Relaxed structures from a DFT study of P on N's site in Ta3N5 (Cmcm)

They can include metastable forms and reference structures, such as a clean host or a free molecule. Learned potentials proposed many of the starting structures, and made any amorphous part.

A periodic cell (N49PTa30, charge +3, atomic moments summing to 0.6 μB), relaxed in r2SCAN:
80
Lattice="0 -10.2616 0 0 0 10.2984 -9.6807 -5.1308 0" pbc="T T T"
Ta -0.002 -1.677 0.527
Ta -7.716 -11.654 0.59
Ta -3.881 -11.629 0.622
Ta -5.8 -6.51 0.599
Ta -1.966 -6.529 0.599
N -5.812 -12.245 0.732
N -0.004 -7.261 0.695
N -7.703 -7.172 0.716
N -3.872 -7.116 0.738
N -1.956 -1.971 0.767
N -7.736 -9.81 1.201
N -3.881 -9.777 1.216
N -5.867 -4.652 1.214
N -1.947 -4.675 1.199
P -8.735 -4.991 2.323
N -0.007 -2.576 2.548
N -7.723 -12.519 2.588
Ta -7.728 -8.296 2.561
Ta -3.907 -8.237 2.57
Ta -0.01 -7.956 2.639
N -5.808 -7.557 2.565
N -1.968 -7.496 2.577
Ta -5.815 -3.084 2.573
Ta -1.972 -3.149 2.57
N -3.897 -2.441 2.563
N -9.631 -14.875 3.776
N -7.693 -9.759 3.941
N -3.865 -9.77 3.911
N -5.833 -4.632 3.909
N -1.991 -4.636 3.935
N -1.933 -1.956 4.346
N -5.793 -12.228 4.396
N -7.753 -7.104 4.372
N -3.898 -7.1 4.389
N -0.005 -7.018 4.441
Ta -7.697 -11.592 4.55
Ta -3.869 -11.616 4.519
Ta -5.822 -6.485 4.516
Ta -1.999 -6.473 4.543
Ta 0 -1.476 4.574
Ta -9.677 -13.964 5.742
Ta -3.884 -8.891 5.749
Ta -7.722 -8.872 5.782
Ta -5.796 -3.755 5.751
Ta -1.964 -3.749 5.769
N -7.743 -13.41 5.892
N -5.815 -8.286 5.911
N -1.93 -8.284 5.881
N -3.86 -3.153 5.908
N -0.005 -3.082 5.892
N -0.028 -0.441 6.345
N -7.728 -10.715 6.388
N -3.863 -10.736 6.359
N -5.819 -5.603 6.356
N -1.957 -5.591 6.379
N -9.677 -13.005 7.671
N -5.784 -12.936 7.702
Ta -7.652 -12.261 7.696
Ta -3.841 -12.252 7.717
N -7.775 -7.789 7.726
N -3.881 -7.806 7.695
Ta -9.679 -7.065 7.701
Ta -5.811 -7.123 7.705
Ta -2.007 -7.132 7.692
N -1.905 -2.672 7.731
N -1.948 -5.63 9.05
N -7.728 -10.762 9.05
N -3.858 -10.754 9.071
N -5.779 -5.621 9.063
N -0.006 -0.446 9.256
Ta -0.001 -8.77 9.442
N -7.729 -13.436 9.496
N -5.795 -8.314 9.493
N -1.947 -8.297 9.5
N -3.876 -3.174 9.519
N -0.003 -3.174 9.549
Ta -7.687 -8.92 9.654
Ta -3.878 -8.909 9.672
Ta -5.807 -3.778 9.671
Ta -2 -3.803 9.658

A periodic cell (N49PTa30, charge +6), relaxed in r2SCAN:
80
Lattice="0 -10.2616 0 0 0 10.2984 -9.6807 -5.1308 0" pbc="T T T"
Ta -0.01 -1.599 0.504
Ta -3.886 -11.627 0.641
Ta -5.789 -6.638 0.557
Ta -1.955 -6.516 0.625
Ta -7.737 -11.624 0.654
N -7.737 -7.205 0.736
N -5.807 -12.276 0.77
N -0.063 -7.313 0.753
N -3.884 -7.108 0.775
N -1.943 -1.96 0.775
P -7.836 -4.198 1.092
N -3.912 -9.777 1.221
N -6.259 -4.729 1.217
N -1.898 -4.661 1.228
N -7.785 -9.819 1.262
N -7.777 -13.18 2.267
Ta -7.759 -8.252 2.591
Ta -3.928 -8.266 2.595
N -5.836 -7.555 2.592
N -2.019 -7.549 2.607
Ta -5.679 -3.139 2.641
Ta -1.927 -3.125 2.583
N -3.837 -2.465 2.573
N 0.001 -2.372 2.575
Ta -0.166 -8.163 2.742
N -3.868 -9.774 3.94
N -0.131 -9.768 3.863
N -5.663 -4.657 3.93
N -1.971 -4.623 3.944
N -7.776 -9.764 3.953
N -5.88 -12.207 4.25
N -9.645 -12.155 4.285
N -7.774 -7.113 4.407
N -3.894 -7.098 4.413
N -1.968 -1.958 4.395
Ta -3.882 -11.605 4.543
Ta -5.813 -6.524 4.523
Ta -2.013 -6.45 4.548
Ta -0.043 -1.39 4.495
Ta -7.725 -11.546 4.653
Ta -0.008 -8.894 5.749
Ta -5.836 -3.791 5.747
Ta -3.877 -8.88 5.777
Ta -7.766 -8.774 5.766
Ta -1.987 -3.716 5.776
N -7.761 -13.381 5.898
N -5.818 -8.26 5.909
N -1.916 -8.261 5.915
N -3.933 -3.134 5.935
N -0.039 -3.092 5.92
N -7.694 -10.704 6.409
N -3.918 -10.737 6.375
N -9.658 -5.57 6.372
N -5.936 -5.598 6.374
N -1.985 -5.577 6.377
N -9.65 -12.949 7.743
Ta -7.717 -12.189 7.673
Ta -3.85 -12.242 7.722
N -7.782 -7.831 7.739
N -3.9 -7.798 7.711
Ta -5.821 -7.11 7.694
Ta -2.034 -7.093 7.685
N -1.945 -2.653 7.742
Ta -0.025 -1.948 7.678
N -5.87 -12.985 7.813
N -7.777 -10.829 9.133
N -3.909 -10.762 9.085
N -5.625 -5.635 9.095
N -1.922 -5.629 9.086
N -0.111 -0.44 9.211
Ta -0.136 -8.775 9.439
N -5.837 -8.288 9.533
N -2.012 -8.305 9.508
Ta -5.703 -3.765 9.556
N -3.848 -3.183 9.562
N -0.005 -3.126 9.566
Ta -7.737 -8.912 9.671
Ta -3.909 -8.927 9.676
Ta -1.962 -3.8 9.687
N -7.767 -13.675 9.844

A periodic cell (N49PTa30, charge +5, atomic moments summing to 0.6 μB), relaxed in r2SCAN:
80
Lattice="0 -10.2616 0 0 0 10.2984 -9.6807 -5.1308 0" pbc="T T T"
Ta -5.661 -6.594 0.534
Ta -0.125 -1.645 0.468
Ta -7.746 -11.678 0.648
Ta -3.924 -11.625 0.63
Ta -1.88 -6.546 0.638
N -5.838 -12.288 0.743
N -9.668 -12.503 0.754
N -3.813 -7.064 0.78
N -2.003 -1.954 0.771
N -7.768 -6.726 0.974
N -3.893 -9.768 1.212
N -7.789 -9.725 1.158
N -1.89 -4.672 1.211
N -6.265 -4.637 1.203
P -7.809 -5.141 1.558
N -5.808 -7.588 2.535
N -0.023 -2.462 2.542
N -7.742 -12.576 2.59
Ta -7.747 -8.297 2.627
Ta -3.881 -8.273 2.603
N -1.933 -7.554 2.601
Ta -1.961 -3.153 2.596
N -3.889 -2.44 2.575
Ta -5.791 -13.302 2.656
Ta -0.006 -8.15 2.747
N -7.72 -9.759 3.945
N -3.863 -9.778 3.936
N -0.093 -9.768 3.853
N -5.754 -4.627 3.89
N -1.969 -4.647 3.939
N -5.801 -12.213 4.401
N -7.762 -7.086 4.367
N -3.902 -7.101 4.387
N -0.009 -7.069 4.394
N -1.939 -1.983 4.379
Ta -7.715 -11.598 4.55
Ta -3.843 -11.62 4.546
Ta -5.82 -6.494 4.504
Ta -2.004 -6.485 4.539
Ta -0.02 -1.393 4.49
Ta -5.8 -3.758 5.749
Ta -7.747 -8.854 5.79
Ta -3.896 -8.892 5.77
Ta -0.029 -8.881 5.755
Ta -1.948 -3.757 5.777
N -7.754 -13.411 5.886
N -5.824 -8.26 5.913
N -1.954 -8.284 5.91
N -3.868 -3.153 5.925
N -0.007 -3.11 5.91
N -9.676 -5.589 6.348
N -5.867 -5.6 6.347
N -7.755 -10.715 6.376
N -3.863 -10.74 6.379
N -1.977 -5.606 6.38
N -5.799 -12.973 7.715
Ta -7.71 -12.275 7.657
Ta -3.825 -12.26 7.708
N -7.762 -7.788 7.741
N -3.917 -7.816 7.738
N -0.018 -7.845 7.689
Ta -5.822 -7.083 7.688
Ta -2.021 -7.131 7.693
Ta 0.001 -1.946 7.655
N -1.911 -2.683 7.757
N -7.726 -10.773 9.036
N -3.931 -10.751 9.073
N -5.669 -5.586 9.088
N -1.897 -5.646 9.077
N -0.086 -0.447 9.197
Ta -0.017 -8.779 9.443
N -7.751 -13.363 9.486
N -1.961 -8.309 9.524
Ta -7.721 -9.004 9.586
N -9.662 -8.287 9.596
N -5.849 -8.226 9.624
Ta -5.818 -3.698 9.552
N -3.882 -3.176 9.555
Ta -3.873 -8.924 9.664
Ta -2.005 -3.829 9.663

A periodic cell (N49PTa30), relaxed in r2SCAN:
80
Lattice="0 -10.2616 0 0 0 10.2984 -9.6807 -5.1308 0" pbc="T T T"
Ta -7.411 -11.504 0.52
Ta -2.255 -6.37 0.534
Ta -3.797 -11.626 0.609
Ta -9.679 -6.458 0.611
Ta -5.881 -6.497 0.612
N -7.777 -7.111 0.749
N -1.905 -1.985 0.748
N -5.663 -12.323 0.789
P -9.675 -11.779 0.825
N -4.014 -7.192 0.78
N -3.834 -9.796 1.223
N -0.013 -9.754 1.236
N -7.478 -9.717 1.203
N -5.836 -4.665 1.222
N -2.209 -4.587 1.21
N -7.699 -12.761 2.605
Ta -3.897 -8.283 2.599
Ta -0.031 -8.269 2.613
Ta -7.749 -8.249 2.592
N -1.989 -7.645 2.597
N -5.842 -7.537 2.608
Ta -5.815 -3.149 2.602
Ta -1.956 -3.114 2.59
N -3.844 -2.402 2.613
N -0.001 -2.435 2.593
N -7.779 -9.799 3.906
N -3.909 -9.804 3.932
N -5.779 -4.673 3.933
N -1.905 -4.668 3.909
N -9.652 -14.939 3.967
N -5.802 -12.25 4.412
N -7.75 -7.124 4.418
N -3.88 -7.121 4.407
N -0.006 -7.123 4.403
N -1.928 -1.992 4.419
Ta -7.741 -11.666 4.496
Ta -3.868 -11.658 4.521
Ta -9.675 -6.535 4.538
Ta -5.808 -6.524 4.524
Ta -1.938 -6.526 4.509
Ta -9.679 -14.052 5.777
Ta -7.749 -8.921 5.757
Ta -3.879 -8.913 5.774
Ta -5.8 -3.781 5.775
Ta -1.931 -3.784 5.757
N -7.743 -13.443 5.919
N -9.677 -8.31 5.927
N -5.813 -8.319 5.912
N -1.931 -8.314 5.922
N -3.861 -3.185 5.909
N -7.749 -10.767 6.354
N -3.86 -10.755 6.377
N -5.813 -5.625 6.377
N -1.934 -5.635 6.356
N -0.012 -0.496 6.404
N -5.797 -12.98 7.702
N -9.675 -12.931 7.744
Ta -7.712 -12.285 7.697
Ta -3.865 -12.286 7.702
N -7.744 -7.827 7.709
N -3.873 -7.848 7.704
Ta -5.791 -7.157 7.703
Ta -1.941 -7.157 7.7
Ta -9.667 -7.149 7.717
N -1.93 -2.704 7.711
N -7.548 -10.696 9.022
N -2.12 -5.571 9.027
N -3.873 -10.752 9.067
N -9.672 -5.594 9.09
N -5.812 -5.623 9.066
N -7.71 -13.399 9.536
N -5.804 -8.275 9.496
N -1.961 -8.272 9.534
N 0 -3.184 9.527
N -3.872 -3.142 9.496
Ta -7.726 -8.836 9.639
Ta -1.955 -3.708 9.633
Ta -9.68 -13.971 9.666
Ta -3.884 -8.904 9.669
Ta -5.794 -3.779 9.671

A periodic cell (N49PTa30, charge +2), relaxed in r2SCAN:
80
Lattice="0 -10.2616 0 0 0 10.2984 -9.6807 -5.1308 0" pbc="T T T"
Ta -2.131 -6.644 0.477
Ta -3.822 -11.67 0.628
Ta -7.568 -11.495 0.601
Ta -5.865 -6.467 0.591
Ta -0.008 -1.377 0.644
N -7.769 -7.071 0.737
N -5.74 -12.231 0.766
N -3.959 -7.103 0.765
N -1.922 -2.102 0.753
N -3.878 -9.806 1.19
N -7.298 -9.658 1.156
N -0.028 -9.703 1.154
N -1.41 -4.772 1.177
N -5.853 -4.633 1.213
P -0.106 -5.83 1.643
N -7.808 -12.676 2.462
Ta -3.923 -8.313 2.588
Ta -0.085 -8.291 2.619
Ta -7.692 -8.237 2.557
N -2.017 -7.762 2.571
N -9.661 -7.534 2.558
N -5.829 -7.491 2.581
Ta -5.85 -3.124 2.564
Ta -1.916 -3.146 2.62
N -3.859 -2.512 2.573
N -9.66 -14.919 3.935
N -7.777 -9.791 3.889
N -3.945 -9.833 3.921
N -5.837 -4.651 3.92
N -1.977 -4.705 3.888
N -5.844 -12.251 4.358
N -3.883 -7.151 4.39
N -7.741 -7.113 4.404
N -1.933 -2.022 4.357
Ta -3.899 -11.68 4.515
Ta -7.782 -11.645 4.521
N -0.021 -7.157 4.47
Ta -1.956 -6.56 4.525
Ta -9.661 -6.518 4.522
Ta -5.805 -6.503 4.517
Ta -7.732 -8.903 5.729
Ta -1.941 -3.788 5.74
Ta -9.679 -14.037 5.786
Ta -3.884 -8.943 5.76
Ta -5.822 -3.773 5.753
N -7.747 -13.43 5.938
N -5.801 -8.305 5.914
N -1.952 -8.333 5.919
N -3.874 -3.188 5.903
N -0.003 -3.19 5.892
N -7.731 -10.752 6.348
N -1.93 -5.646 6.348
N -3.86 -10.797 6.362
N -5.779 -5.613 6.365
N -0.03 -0.516 6.365
N -5.821 -12.941 7.744
Ta -7.757 -12.251 7.72
Ta -3.881 -12.315 7.711
N -3.849 -7.877 7.727
N -7.724 -7.821 7.697
N -0.014 -7.825 7.718
Ta -9.653 -7.188 7.677
Ta -5.777 -7.144 7.688
Ta -1.948 -7.143 7.672
N -1.926 -2.798 7.729
N -9.663 -5.639 9.034
N -3.818 -10.781 9.056
N -7.843 -10.696 9.061
N -5.852 -5.59 9.051
N -2.146 -5.628 9.064
N -5.779 -8.265 9.499
N -9.655 -8.237 9.526
Ta -9.644 -14.107 9.572
N -7.785 -13.336 9.6
Ta -3.911 -8.946 9.643
Ta -7.719 -8.834 9.632
N -1.886 -8.259 9.621
Ta -1.916 -3.749 9.6
N -3.863 -3.199 9.552
Ta -5.826 -3.751 9.668

A periodic cell (N49PTa30, charge +4), relaxed in r2SCAN:
80
Lattice="0 -10.2616 0 0 0 10.2984 -9.6807 -5.1308 0" pbc="T T T"
Ta -7.582 -11.75 0.521
Ta -2.11 -6.623 0.513
Ta -3.8 -11.646 0.624
Ta -5.885 -6.516 0.62
Ta 0 -1.4 0.641
N -7.772 -7.209 0.748
N -5.755 -12.178 0.763
N -3.937 -7.05 0.756
N -1.916 -2.078 0.751
N -8.254 -9.849 1.181
N -3.828 -9.783 1.192
N -0.007 -9.718 1.157
N -5.871 -4.652 1.199
N -1.446 -4.729 1.176
P -0.007 -5.395 1.806
N -7.775 -12.723 2.474
N -1.916 -7.595 2.468
Ta -3.874 -8.293 2.583
Ta -0.009 -8.31 2.625
Ta -7.744 -8.232 2.642
N -5.819 -7.619 2.557
Ta -5.822 -3.16 2.59
Ta -1.943 -3.102 2.64
N -3.869 -2.486 2.558
N -0.003 -2.351 2.577
N -9.677 -14.91 3.922
N -7.656 -9.802 3.895
N -3.873 -9.81 3.915
N -5.802 -4.679 3.919
N -2.015 -4.672 3.893
N -5.833 -12.268 4.358
N -7.743 -7.123 4.375
N -3.858 -7.139 4.358
N -0.007 -7.15 4.431
N -1.947 -1.994 4.374
Ta -7.758 -11.663 4.527
Ta -3.905 -11.66 4.525
Ta -5.782 -6.526 4.531
Ta -1.933 -6.529 4.528
Ta -0.003 -1.37 4.523
Ta -7.734 -8.911 5.745
Ta -1.953 -3.775 5.744
Ta -3.871 -8.929 5.756
Ta -0.005 -8.89 5.796
Ta -5.818 -3.796 5.763
N -7.74 -13.43 5.915
N -5.798 -8.312 5.912
N -1.947 -8.303 5.92
N -3.887 -3.182 5.908
N -0.001 -3.181 5.88
N -7.787 -10.763 6.348
N -1.908 -5.631 6.345
N -3.898 -10.779 6.361
N -5.798 -5.648 6.363
N -0.014 -0.501 6.359
N -5.83 -12.991 7.748
Ta -7.738 -12.254 7.689
Ta -3.9 -12.304 7.704
N -7.74 -7.886 7.715
N -3.854 -7.858 7.75
N -0.001 -7.824 7.719
Ta -5.776 -7.174 7.704
Ta -1.935 -7.122 7.684
N -1.948 -2.757 7.716
Ta 0.001 -2.053 7.662
N -0.003 -0.527 9.036
N -3.822 -10.774 9.058
N -7.596 -10.743 9.066
N -5.862 -5.64 9.06
N -2.097 -5.614 9.062
N -0.006 -3.113 9.492
N -7.802 -13.371 9.632
Ta -0.005 -9 9.571
Ta -7.772 -8.868 9.571
Ta -3.901 -8.943 9.635
N -5.814 -8.326 9.56
N -1.887 -8.246 9.632
Ta -1.926 -3.739 9.577
N -3.877 -3.193 9.562
Ta -5.794 -3.811 9.65

A periodic cell (N49PTa30, charge +1, atomic moments summing to 0.7 μB), relaxed in r2SCAN:
80
Lattice="0 -10.2616 0 0 0 10.2984 -9.6807 -5.1308 0" pbc="T T T"
Ta -2.053 -6.656 0.506
Ta -3.836 -11.666 0.624
Ta -7.629 -11.539 0.582
Ta -5.842 -6.473 0.589
Ta -0.008 -1.382 0.637
N -7.759 -7.065 0.739
N -5.763 -12.215 0.774
N -3.923 -7.092 0.763
N -1.929 -2.084 0.76
N -7.322 -9.673 1.149
N -3.868 -9.807 1.193
N -0.011 -9.728 1.168
N -1.422 -4.739 1.187
N -5.84 -4.632 1.212
P -0.101 -5.736 1.731
N -7.812 -12.675 2.482
Ta -7.693 -8.243 2.543
Ta -3.918 -8.308 2.577
Ta -0.083 -8.278 2.589
N -2.014 -7.764 2.579
N -9.658 -7.522 2.566
N -5.826 -7.499 2.576
Ta -5.848 -3.115 2.559
Ta -1.915 -3.132 2.617
N -3.862 -2.509 2.575
N -9.669 -14.915 3.925
N -7.758 -9.789 3.895
N -3.946 -9.832 3.918
N -1.992 -4.702 3.885
N -5.84 -4.65 3.915
N -5.843 -12.249 4.359
N -7.74 -7.114 4.401
N -3.886 -7.148 4.387
N -1.933 -2.012 4.36
Ta -3.895 -11.676 4.516
Ta -7.783 -11.644 4.512
N -0.023 -7.155 4.468
Ta -1.956 -6.557 4.531
Ta -9.658 -6.514 4.514
Ta -5.808 -6.502 4.514
Ta -7.734 -8.902 5.738
Ta -1.946 -3.794 5.741
Ta -3.886 -8.937 5.756
Ta -0.004 -8.911 5.773
Ta -5.825 -3.772 5.751
N -7.75 -13.432 5.93
N -5.802 -8.305 5.906
N -1.953 -8.339 5.912
N -3.879 -3.19 5.9
N -0.008 -3.189 5.888
N -7.733 -10.754 6.349
N -1.942 -5.648 6.346
N -3.858 -10.794 6.362
N -5.784 -5.613 6.362
N -0.021 -0.517 6.366
N -5.821 -12.946 7.736
Ta -7.758 -12.259 7.713
N -3.862 -7.868 7.714
N -7.729 -7.824 7.69
N -0.009 -7.839 7.716
Ta -9.659 -7.191 7.684
Ta -1.944 -7.161 7.691
Ta -5.783 -7.142 7.693
N -1.93 -2.795 7.729
Ta -3.872 -2.056 7.713
N -0.004 -0.511 9.043
N -3.844 -10.78 9.055
N -7.859 -10.704 9.053
N -5.851 -5.587 9.051
N -2.053 -5.647 9.051
N -9.656 -8.257 9.526
N -5.781 -8.257 9.502
N -3.864 -3.204 9.549
Ta -9.664 -14.094 9.585
N -7.784 -13.345 9.592
Ta -3.903 -8.937 9.643
Ta -7.717 -8.845 9.647
N -1.906 -8.294 9.58
Ta -1.912 -3.777 9.619
Ta -5.825 -3.744 9.67

A periodic cell (N49PTa30, charge +3, atomic moments summing to 0.7 μB), relaxed in r2SCAN:
80
Lattice="0 -10.2616 0 0 0 10.2984 -9.6807 -5.1308 0" pbc="T T T"
Ta -7.663 -11.773 0.54
Ta -2.043 -6.64 0.526
Ta -3.827 -11.655 0.622
Ta -5.863 -6.519 0.618
Ta 0 -1.396 0.629
N -7.762 -7.191 0.747
N -1.925 -2.065 0.75
N -5.795 -12.185 0.761
N -3.904 -7.06 0.752
N -8.237 -9.828 1.185
N -3.834 -9.793 1.195
N -0.009 -9.756 1.183
N -5.859 -4.658 1.202
N -1.456 -4.712 1.178
P -0.003 -5.329 1.865
N -7.772 -12.722 2.497
N -1.921 -7.592 2.488
Ta -3.875 -8.288 2.576
Ta -0.013 -8.281 2.582
Ta -7.752 -8.221 2.637
N -5.816 -7.618 2.555
Ta -5.821 -3.154 2.581
Ta -1.931 -3.097 2.631
N -3.869 -2.486 2.555
N -0.003 -2.333 2.581
N -7.646 -9.798 3.898
N -3.873 -9.81 3.911
N -0.001 -9.766 3.913
N -5.799 -4.678 3.915
N -2.028 -4.67 3.895
N -5.827 -12.266 4.357
N -7.744 -7.115 4.375
N -3.864 -7.139 4.359
N -0.007 -7.138 4.425
N -1.945 -1.99 4.373
Ta -7.755 -11.661 4.528
Ta -3.899 -11.657 4.525
Ta -5.785 -6.523 4.53
Ta -1.936 -6.527 4.53
Ta -0.002 -1.353 4.516
Ta -7.736 -8.914 5.749
Ta -1.949 -3.778 5.746
Ta -3.874 -8.926 5.756
Ta -0.005 -8.889 5.782
Ta -5.815 -3.793 5.758
N -7.738 -13.432 5.906
N -5.8 -8.311 5.907
N -1.948 -8.307 5.911
N -3.882 -3.181 5.905
N -0.001 -3.176 5.883
N -1.916 -5.631 6.347
N -7.781 -10.763 6.351
N -3.892 -10.779 6.361
N -5.802 -5.645 6.364
N -0.008 -0.496 6.36
N -5.821 -12.989 7.736
Ta -7.739 -12.271 7.694
Ta -3.891 -12.307 7.708
N -7.741 -7.888 7.715
N -3.864 -7.861 7.737
N -0.001 -7.835 7.718
Ta -9.676 -7.178 7.673
Ta -5.781 -7.174 7.709
Ta -1.931 -7.14 7.69
N -1.943 -2.757 7.718
N -7.661 -10.765 9.066
N -3.844 -10.778 9.059
N -5.845 -5.642 9.062
N -2.038 -5.631 9.056
N -0.007 -0.518 9.05
N -0.002 -3.137 9.483
N -7.781 -13.402 9.587
Ta -0.007 -8.972 9.607
Ta -7.775 -8.891 9.588
Ta -3.899 -8.942 9.639
N -5.819 -8.33 9.555
N -1.91 -8.269 9.591
Ta -1.921 -3.757 9.589
N -3.872 -3.2 9.557
Ta -5.798 -3.805 9.652

A periodic cell (N49PTa30, charge +6), relaxed in r2SCAN:
80
Lattice="0 -10.2616 0 0 0 10.2984 -9.6807 -5.1308 0" pbc="T T T"
Ta -3.832 -11.605 0.634
Ta -5.85 -6.474 0.629
Ta -7.594 -11.69 0.726
Ta -2.087 -6.57 0.724
Ta -9.679 -6.514 0.674
N -5.771 -12.168 0.761
N -7.758 -7.131 0.774
N -3.912 -7.036 0.764
N -1.923 -2.002 0.778
N -9.678 -14.818 1.182
N -7.654 -9.799 1.205
N -3.83 -9.761 1.216
N -2.026 -4.673 1.204
N -5.852 -4.628 1.214
N -7.864 -12.68 2.444
N -1.822 -7.555 2.442
Ta -7.741 -8.304 2.606
Ta -3.907 -8.285 2.605
N -5.798 -7.623 2.571
Ta -5.783 -3.155 2.607
Ta -1.951 -3.175 2.607
N -3.889 -2.485 2.571
N -0.003 -2.429 2.585
Ta -0.003 -8.396 2.709
N -7.828 -9.807 3.939
N -3.853 -9.802 3.926
N -5.815 -4.672 3.924
N -1.832 -4.675 3.938
N -0.002 -9.846 3.975
N -5.875 -12.266 4.356
N -0.002 -7.163 4.441
N -7.72 -7.143 4.395
N -3.81 -7.13 4.35
N -1.964 -2.017 4.4
Ta -3.904 -11.669 4.528
Ta -5.78 -6.539 4.53
Ta -7.773 -11.612 4.565
Ta -1.914 -6.479 4.565
Ta 0.001 -1.513 4.569
Ta 0.001 -8.989 5.735
Ta -7.709 -8.876 5.786
Ta -3.88 -8.941 5.757
Ta -5.796 -3.808 5.759
Ta -1.97 -3.74 5.786
N -9.675 -8.303 5.905
N -5.78 -8.295 5.902
N -3.895 -3.165 5.899
N -7.789 -13.47 6.05
N -1.889 -8.337 6.051
N -3.903 -10.765 6.364
N -7.584 -10.748 6.38
N -5.789 -5.637 6.364
N -2.117 -5.616 6.377
N -0.006 -0.523 6.392
Ta -7.568 -12.282 7.633
Ta -2.103 -7.145 7.633
N -5.749 -12.958 7.735
Ta -3.827 -12.275 7.725
N -7.748 -7.878 7.729
N -3.927 -7.82 7.745
Ta -9.676 -7.18 7.726
Ta -5.84 -7.145 7.724
N -1.927 -2.746 7.719
N 0 -7.438 8.004
N -9.677 -5.61 9.048
N -8.211 -10.685 9.07
N -3.818 -10.747 9.08
N -5.859 -5.616 9.081
N -1.454 -5.553 9.065
P -9.675 -11.392 9.227
N -7.739 -13.347 9.58
Ta 0 -8.974 9.65
N -5.813 -8.3 9.558
N -1.938 -8.214 9.588
N -3.864 -3.161 9.553
N -0.003 -3.037 9.596
Ta -3.867 -8.911 9.675
Ta -5.815 -3.776 9.675
Ta -7.738 -8.771 9.755
Ta -1.949 -3.646 9.764

A periodic cell (N49PTa30, charge +5, atomic moments summing to 0.6 μB), relaxed in r2SCAN:
80
Lattice="0 -10.2616 0 0 0 10.2984 -9.6807 -5.1308 0" pbc="T T T"
Ta -7.55 -11.771 0.549
Ta -2.138 -6.645 0.545
Ta -3.784 -11.637 0.619
Ta -5.901 -6.508 0.616
Ta -0.001 -1.403 0.645
N -3.949 -7.029 0.748
N -5.741 -12.163 0.753
N -7.776 -7.207 0.754
N -1.913 -2.074 0.756
N -9.679 -14.837 1.131
N -8.271 -9.831 1.187
N -3.83 -9.775 1.185
N -1.43 -4.708 1.187
N -5.861 -4.645 1.192
P -0.006 -5.376 1.681
N -7.785 -12.75 2.441
N -1.902 -7.619 2.441
Ta -3.877 -8.309 2.594
N -5.81 -7.62 2.554
Ta -5.819 -3.176 2.601
N -3.877 -2.48 2.558
N -0.005 -2.356 2.585
Ta -0.007 -8.372 2.65
Ta -7.738 -8.214 2.661
Ta -1.954 -3.086 2.658
N -7.683 -9.798 3.888
N -3.874 -9.806 3.92
N -0.004 -9.795 3.935
N -5.8 -4.677 3.924
N -1.992 -4.667 3.888
N -5.845 -12.264 4.352
N -7.734 -7.115 4.377
N -3.846 -7.133 4.351
N -0.005 -7.136 4.395
N -1.957 -1.985 4.376
Ta -7.762 -11.654 4.53
Ta -3.922 -11.657 4.531
Ta -5.766 -6.528 4.535
Ta -1.929 -6.522 4.528
Ta -0.004 -1.395 4.54
Ta -7.724 -8.9 5.749
Ta -1.959 -3.768 5.747
Ta -3.856 -8.926 5.764
Ta -0.002 -8.891 5.805
Ta -5.829 -3.79 5.768
N -7.748 -13.42 5.918
N -5.787 -8.306 5.907
N -1.936 -8.29 5.919
N -3.893 -3.174 5.905
N 0 -3.168 5.87
N -7.778 -10.754 6.342
N -1.913 -5.623 6.342
N -3.902 -10.773 6.364
N -5.792 -5.642 6.363
N -0.009 -0.497 6.365
N -9.68 -12.953 7.724
Ta -3.905 -12.298 7.702
Ta -7.739 -12.233 7.701
N -7.736 -7.888 7.709
Ta -9.678 -7.182 7.664
Ta -5.768 -7.167 7.699
Ta -1.927 -7.1 7.696
N -1.947 -2.758 7.71
N -5.837 -12.98 7.751
N -3.844 -7.847 7.752
N -0.009 -0.531 9.028
N -3.812 -10.769 9.055
N -7.628 -10.737 9.082
N -5.876 -5.639 9.054
N -2.06 -5.608 9.081
Ta -0.002 -9.009 9.544
N -0.004 -3.093 9.498
N -7.802 -13.361 9.647
Ta -7.764 -8.857 9.556
Ta -3.9 -8.94 9.627
N -5.811 -8.322 9.559
Ta -5.791 -3.815 9.641
Ta -1.931 -3.727 9.561
N -3.878 -3.189 9.559
N -1.88 -8.237 9.65
